Relaxed structures: FeNiB2

In FeNiB2, every Ni atom was replaced by Co, Pd or Pt. Each began in the structure of FeNiB2, and the atoms and the lattice relaxed within its symmetry.

FePdB2 (Amm2), spin-polarized, relaxed in PBEsol (GPAW):
{"group": "Amm2", "cell": {"a": 3.058, "b": 3.045, "c": 7.765}, "sites": [["B", "2a", 0, 0, 0.4276], ["B", "2b", 0.5, 0, 0.5578], ["Fe", "2b", 0.5, 0, 0.8645], ["Pd", "2a", 0, 0, 0.1501]]}

FePtB2 (Amm2), held on the lattice of FeNiB2, spin-polarized, relaxed in PBEsol (GPAW):
{"group": "Amm2", "cell": {"a": 2.99, "b": 2.869, "c": 7.283}, "sites": [["B", "2a", 0, 0, 0.4256], ["B", "2b", 0.5, 0, 0.5634], ["Fe", "2b", 0.5, 0, 0.8625], ["Pt", "2a", 0, 0, 0.1486]]}
